Relaxed structures: Fe2CoAl4

One point defect at a time was put into Fe2CoAl4: Co-on-Al antisite; Fe vacancy. The perfect cell has 28 atoms. Its lattice was held, and the atoms relaxed.

Fe2CoAl4 (I4/mmm), relaxed in PBEsol:
{"group": "I4/mmm", "cell": {"a": 5.62, "c": 5.661}, "sites": [["Al", "8f", 0.25, 0.25, 0.25], ["Co", "2a", 0, 0, 0], ["Fe", "4c", 0, 0.5, 0]]}

A neutral Co-on-Al antisite in Fe2CoAl4 (I4/mmm), 28-atom cell, spin-polarized, relaxed in r2SCAN (doubtful):
{"group": "C2/m", "cell": {"a": 13.855, "b": 7.952, "c": 7.952, "beta": 125.03}, "sites": [["Al", "2a", 0, 0, 0], ["Al", "2b", 0, 0.5, 0], ["Al", "2c", 0, 0, 0.5], ["Al", "4e", 0.25, 0.25, 0], ["Al", "4f", 0.25, 0.25, 0.5], ["Al", "4i", 0.2471, 0.5, 0.25], ["Al", "4i", 0.2494, 0, 0.2491], ["Al", "8j", 0.0029, 0.2595, 0.2567], ["Co", "2d", 0, 0.5, 0.5], ["Co", "4i", 0.1241, 0, 0.3745], ["Co", "4i", 0.1259, 0.5, 0.8777], ["Fe", "8j", 0.1217, 0.2491, 0.1214], ["Fe", "8j", 0.1259, 0.2536, 0.6267]]}

A neutral Co-on-Al antisite in Fe2CoAl4 (I4/mmm), 28-atom cell, spin-polarized, relaxed in PBEsol:
{"group": "C2/m", "cell": {"a": 13.833, "b": 7.948, "c": 7.948, "beta": 125.07}, "sites": [["Al", "2a", 0, 0, 0], ["Al", "2b", 0, 0.5, 0], ["Al", "2c", 0, 0, 0.5], ["Al", "4e", 0.25, 0.25, 0], ["Al", "4f", 0.25, 0.25, 0.5], ["Al", "4i", 0.2466, 0.5, 0.7422], ["Al", "4i", 0.2498, 0.5, 0.2495], ["Al", "8j", 0.0029, 0.258, 0.2531], ["Co", "2d", 0, 0.5, 0.5], ["Co", "4i", 0.1243, 0, 0.3751], ["Co", "4i", 0.1244, 0.5, 0.8726], ["Fe", "8j", 0.1227, 0.2535, 0.6235], ["Fe", "8j", 0.1256, 0.2489, 0.1252]]}

A neutral Fe vacancy in Fe2CoAl4 (I4/mmm), 28-atom cell, relaxed in r2SCAN:
{"group": "Fmmm", "cell": {"a": 11.246, "b": 11.246, "c": 11.345}, "sites": [["Al", "32p", 0.1216, 0.1276, 0.3726], ["Al", "32p", 0.1279, 0.1236, 0.1236], ["Co", "8d", 0.25, 0, 0.25], ["Co", "8h", 0, 0.2471, 0], ["Fe", "4a", 0, 0, 0], ["Fe", "8e", 0.25, 0.25, 0], ["Fe", "8f", 0.25, 0.25, 0.25], ["Fe", "8i", 0, 0, 0.2484]]}

A neutral Fe vacancy in Fe2CoAl4 (I4/mmm), 28-atom cell, relaxed in PBEsol:
{"group": "Fmmm", "cell": {"a": 11.24, "b": 11.24, "c": 11.321}, "sites": [["Al", "32p", 0.1211, 0.1268, 0.3734], ["Al", "32p", 0.1278, 0.1237, 0.1237], ["Co", "8d", 0.25, 0, 0.25], ["Co", "8h", 0, 0.2467, 0], ["Fe", "4a", 0, 0, 0], ["Fe", "8e", 0.25, 0.25, 0], ["Fe", "8f", 0.25, 0.25, 0.25], ["Fe", "8i", 0, 0, 0.2478]]}
